Relaxed structures: TiS3

In TiS3, every S atom was replaced by O or Se. Each began in the structure of TiS3, and the atoms and the lattice relaxed within its symmetry.

TiS3 (Cmcm), relaxed in r2SCAN+D3(BJ) (VASP):
{"group": "Cmcm", "cell": {"a": 4.975, "b": 17.663, "c": 3.4}, "sites": [["S", "4c", 0, 0.2748, 0.25], ["S", "8g", 0.2037, 0.0898, 0.25], ["Ti", "4c", 0, 0.1747, 0.75]]}

TiS3 (Cmcm), relaxed in rev-vdW-DF2 (VASP):
{"group": "Cmcm", "cell": {"a": 4.968, "b": 17.642, "c": 3.395}, "sites": [["S", "4c", 0, 0.2752, 0.25], ["S", "8g", 0.2068, 0.0892, 0.25], ["Ti", "4c", 0, 0.1742, 0.75]]}

TiS3 (Cmcm), relaxed in vdW-DF3-opt1 (Quantum ESPRESSO):
{"group": "Cmcm", "cell": {"a": 4.936, "b": 17.558, "c": 3.381}, "sites": [["S", "4c", 0, 0.2753, 0.25], ["S", "8g", 0.2087, 0.0891, 0.25], ["Ti", "4c", 0, 0.1739, 0.75]]}

TiS3 (Cmcm), relaxed in LDA (SIESTA):
{"group": "Cmcm", "cell": {"a": 4.864, "b": 17.16, "c": 3.344}, "sites": [["S", "4c", 0, 0.2762, 0.25], ["S", "8g", 0.2128, 0.0864, 0.25], ["Ti", "4c", 0, 0.1726, 0.75]]}

TiO3 (Cmcm), relaxed in rev-vdW-DF2 (VASP):
{"group": "Cmcm", "cell": {"a": 3.944, "b": 14.346, "c": 2.947}, "sites": [["O", "4c", 0, 0.2722, 0.25], ["O", "8g", 0.1856, 0.0935, 0.25], ["Ti", "4c", 0, 0.1757, 0.75]]}

TiO3 (Cmcm), relaxed in LDA (SIESTA):
{"group": "Cmcm", "cell": {"a": 3.863, "b": 13.897, "c": 2.91}, "sites": [["O", "4c", 0, 0.2731, 0.75], ["O", "8g", 0.1863, 0.0905, 0.75], ["Ti", "4c", 0, 0.1742, 0.25]]}

TiSe3 (Cmcm), relaxed in rev-vdW-DF2 (VASP):
{"group": "Cmcm", "cell": {"a": 5.299, "b": 18.479, "c": 3.52}, "sites": [["Se", "4c", 0, 0.2755, 0.25], ["Se", "8g", 0.2257, 0.088, 0.25], ["Ti", "4c", 0, 0.1707, 0.75]]}

TiSe3 (Cmcm), relaxed in vdW-DF3-opt1 (Quantum ESPRESSO):
{"group": "Cmcm", "cell": {"a": 5.26, "b": 18.367, "c": 3.499}, "sites": [["Se", "4c", 0, 0.2756, 0.25], ["Se", "8g", 0.2267, 0.0877, 0.25], ["Ti", "4c", 0, 0.1705, 0.75]]}

TiSe3 (Cmcm), relaxed in LDA (SIESTA):
{"group": "Cmcm", "cell": {"a": 5.25, "b": 17.959, "c": 3.459}, "sites": [["Se", "4c", 0, 0.2765, 0.75], ["Se", "8g", 0.2334, 0.0851, 0.75], ["Ti", "4c", 0, 0.1681, 0.25]]}

TiSe3 (Cmcm), held on the lattice of TiS3, relaxed in r2SCAN+D3(BJ) (VASP):
{"group": "Cmcm", "cell": {"a": 4.973, "b": 17.66, "c": 3.402}, "sites": [["Se", "4c", 0, 0.2759, 0.75], ["Se", "8g", 0.2387, 0.0811, 0.75], ["Ti", "4c", 0, 0.1666, 0.25]]}

TiSe3 (Cmcm), held on the lattice of TiS3, relaxed in rev-vdW-DF2 (VASP):
{"group": "Cmcm", "cell": {"a": 4.965, "b": 17.639, "c": 3.398}, "sites": [["Se", "4c", 0, 0.2763, 0.25], ["Se", "8g", 0.2442, 0.0801, 0.25], ["Ti", "4c", 0, 0.1652, 0.75]]}

TiSe3 (Cmcm), held on the lattice of TiS3, relaxed in LDA (SIESTA):
{"group": "Cmcm", "cell": {"a": 4.857, "b": 17.16, "c": 3.347}, "sites": [["Se", "4c", 0, 0.2769, 0.25], ["Se", "8g", 0.2477, 0.0779, 0.25], ["Ti", "4c", 0, 0.1643, 0.75]]}
